Relaxed structures: Co5Si3

In Co5Si3, one Co atom in 20 (8-fold site) was replaced by Al, Fe or Cu. All runs used one cell of 32 atoms, in which the atoms and the lattice relaxed.

Co5Si3 (P63/mcm), spin-polarized, relaxed in r2SCAN:
{"group": "P6_3/mcm", "cell": {"a": 6.606, "c": 4.628}, "sites": [["Co", "4d", "1/3", "2/3", 0], ["Co", "6g", 0, 0.2546, 0.25], ["Si", "6g", 0, 0.391, 0.75]]}

Co5Si3 (P63/mcm), spin-polarized, relaxed in HSE06 (doubtful):
{"group": "P6_3/mcm", "cell": {"a": 6.733, "c": 4.619}, "sites": [["Co", "4d", "1/3", "2/3", 0], ["Co", "6g", 0, 0.2422, 0.25], ["Si", "6g", 0, 0.39, 0.75]]}

Al substituting for Co (8-fold site) in Co5Si3 (P63/mcm), 1 in 20, spin-polarized, relaxed in r2SCAN:
{"group": "P312", "cell": {"a": 6.655, "c": 9.298}, "sites": [["Al", "1c", "1/3", "2/3", 0], ["Co", "1d", "1/3", "2/3", 0.5], ["Co", "1e", "2/3", "1/3", 0], ["Co", "1f", "2/3", "1/3", 0.5], ["Co", "2h", "1/3", "2/3", 0.2467], ["Co", "2i", "2/3", "1/3", 0.2522], ["Co", "6l", 0.0071, 0.2908, 0.1132], ["Co", "6l", 0.2588, 0.0004, 0.6155], ["Si", "6l", 0.0022, 0.3911, 0.3723], ["Si", "6l", 0.376, 0.0107, 0.8633]]}

Al substituting for Co (8-fold site) in Co5Si3 (P63/mcm), 1 in 20, spin-polarized, relaxed in PBEsol:
{"group": "P312", "cell": {"a": 6.596, "c": 9.312}, "sites": [["Al", "1c", "1/3", "2/3", 0], ["Co", "1d", "1/3", "2/3", 0.5], ["Co", "1e", "2/3", "1/3", 0], ["Co", "1f", "2/3", "1/3", 0.5], ["Co", "2h", "1/3", "2/3", 0.2443], ["Co", "2i", "2/3", "1/3", 0.2526], ["Co", "6l", 0.0095, 0.2842, 0.1134], ["Co", "6l", 0.2633, 0.0003, 0.6185], ["Si", "6l", 0.0021, 0.3897, 0.3742], ["Si", "6l", 0.3825, 0.0146, 0.8638]]}

Al substituting for Co (8-fold site) in Co5Si3 (P63/mcm), 1 in 20, spin-polarized, relaxed in HSE06 (doubtful):
{"group": "P312", "cell": {"a": 6.736, "c": 9.34}, "sites": [["Al", "1c", "1/3", "2/3", 0], ["Co", "1d", "1/3", "2/3", 0.5], ["Co", "1e", "2/3", "1/3", 0], ["Co", "1f", "2/3", "1/3", 0.5], ["Co", "2h", "1/3", "2/3", 0.2439], ["Co", "2i", "2/3", "1/3", 0.2591], ["Co", "6l", 0.0124, 0.2691, 0.1229], ["Co", "6l", 0.2514, 0.0024, 0.6205], ["Si", "6l", 0.0045, 0.3934, 0.3736], ["Si", "6l", 0.3981, 0.0199, 0.8647]]}

Fe substituting for Co (8-fold site) in Co5Si3 (P63/mcm), 1 in 20, spin-polarized, relaxed in r2SCAN (doubtful: the cells may be in different spin or electronic states, so their differences needn't come from the stated change):
{"group": "P312", "cell": {"a": 6.588, "c": 9.317}, "sites": [["Co", "1d", "1/3", "2/3", 0.5], ["Co", "1e", "2/3", "1/3", 0], ["Co", "1f", "2/3", "1/3", 0.5], ["Co", "2h", "1/3", "2/3", 0.2499], ["Co", "2i", "2/3", "1/3", 0.25], ["Co", "6l", 0.0037, 0.2478, 0.1268], ["Co", "6l", 0.0044, 0.2485, 0.6248], ["Fe", "1c", "1/3", "2/3", 0], ["Si", "6l", 0.3992, 0.0052, 0.8757], ["Si", "6l", 0.3992, 0.0058, 0.3751]]}

Fe substituting for Co (8-fold site) in Co5Si3 (P63/mcm), 1 in 20, spin-polarized, relaxed in PBEsol:
{"group": "P312", "cell": {"a": 6.519, "c": 9.318}, "sites": [["Co", "1d", "1/3", "2/3", 0.5], ["Co", "1e", "2/3", "1/3", 0], ["Co", "1f", "2/3", "1/3", 0.5], ["Co", "2h", "1/3", "2/3", 0.2491], ["Co", "2i", "2/3", "1/3", 0.2504], ["Co", "6l", 0, 0.2492, 0.6244], ["Co", "6l", 0.0018, 0.2498, 0.1256], ["Fe", "1c", "1/3", "2/3", 0], ["Si", "6l", 0.0001, 0.395, 0.3751], ["Si", "6l", 0.3954, 0.0021, 0.8755]]}

Fe substituting for Co (8-fold site) in Co5Si3 (P63/mcm), 1 in 20, spin-polarized, relaxed in HSE06 (doubtful: the cells may be in different spin or electronic states, so their differences needn't come from the stated change):
{"group": "P312", "cell": {"a": 6.623, "c": 9.378}, "sites": [["Co", "1d", "1/3", "2/3", 0.5], ["Co", "1e", "2/3", "1/3", 0], ["Co", "1f", "2/3", "1/3", 0.5], ["Co", "2h", "1/3", "2/3", 0.2513], ["Co", "2i", "2/3", "1/3", 0.2502], ["Co", "6l", 0.0042, 0.2477, 0.6252], ["Co", "6l", 0.0043, 0.2501, 0.1259], ["Fe", "1c", "1/3", "2/3", 0], ["Si", "6l", 0.4019, 0.0089, 0.8758], ["Si", "6l", 0.4029, 0.01, 0.3745]]}

Cu substituting for Co (8-fold site) in Co5Si3 (P63/mcm), 1 in 20, spin-polarized, relaxed in r2SCAN (doubtful: the cells may be in different spin or electronic states, so their differences needn't come from the stated change):
{"group": "P312", "cell": {"a": 6.59, "c": 9.33}, "sites": [["Co", "1d", "1/3", "2/3", 0.5], ["Co", "1e", "2/3", "1/3", 0], ["Co", "1f", "2/3", "1/3", 0.5], ["Co", "2h", "1/3", "2/3", 0.249], ["Co", "2i", "2/3", "1/3", 0.251], ["Co", "6l", 0.0034, 0.2471, 0.6238], ["Co", "6l", 0.0046, 0.2501, 0.1267], ["Cu", "1c", "1/3", "2/3", 0], ["Si", "6l", 0.3988, 0.0076, 0.8708], ["Si", "6l", 0.3988, 0.0041, 0.3752]]}

Cu substituting for Co (8-fold site) in Co5Si3 (P63/mcm), 1 in 20, spin-polarized, relaxed in PBEsol:
{"group": "P312", "cell": {"a": 6.561, "c": 9.287}, "sites": [["Co", "1d", "1/3", "2/3", 0.5], ["Co", "1e", "2/3", "1/3", 0], ["Co", "1f", "2/3", "1/3", 0.5], ["Co", "2h", "1/3", "2/3", 0.2484], ["Co", "2i", "2/3", "1/3", 0.251], ["Co", "6l", 0.0002, 0.2589, 0.6211], ["Co", "6l", 0.0019, 0.2659, 0.119], ["Cu", "1c", "1/3", "2/3", 0], ["Si", "6l", 0.0005, 0.3907, 0.3737], ["Si", "6l", 0.3883, 0.0051, 0.8704]]}

Cu substituting for Co (8-fold site) in Co5Si3 (P63/mcm), 1 in 20, spin-polarized, relaxed in HSE06 (doubtful: the cells may be in different spin or electronic states, so their differences needn't come from the stated change):
{"group": "P312", "cell": {"a": 6.619, "c": 9.395}, "sites": [["Co", "1d", "1/3", "2/3", 0.5], ["Co", "1e", "2/3", "1/3", 0], ["Co", "1f", "2/3", "1/3", 0.5], ["Co", "2h", "1/3", "2/3", 0.2503], ["Co", "2i", "2/3", "1/3", 0.2514], ["Co", "6l", 0.0033, 0.248, 0.6234], ["Co", "6l", 0.0051, 0.2491, 0.1265], ["Cu", "1c", "1/3", "2/3", 0], ["Si", "6l", 0.401, 0.008, 0.3752], ["Si", "6l", 0.4031, 0.0113, 0.8699]]}

Cu substituting for Co (8-fold site) in Co5Si3 (P63/mcm), 1 in 20, spin-polarized, relaxed in HISS:
{"group": "P312", "cell": {"a": 6.613, "c": 9.474}, "sites": [["Co", "1d", "1/3", "2/3", 0.5], ["Co", "1e", "2/3", "1/3", 0], ["Co", "1f", "2/3", "1/3", 0.5], ["Co", "2h", "1/3", "2/3", 0.2511], ["Co", "2i", "2/3", "1/3", 0.2512], ["Co", "6l", 0.0028, 0.2404, 0.1231], ["Co", "6l", 0.2415, 0.0027, 0.6259], ["Cu", "1c", "1/3", "2/3", 0], ["Si", "6l", 0.404, 0.0098, 0.376], ["Si", "6l", 0.4097, 0.0123, 0.8692]]}
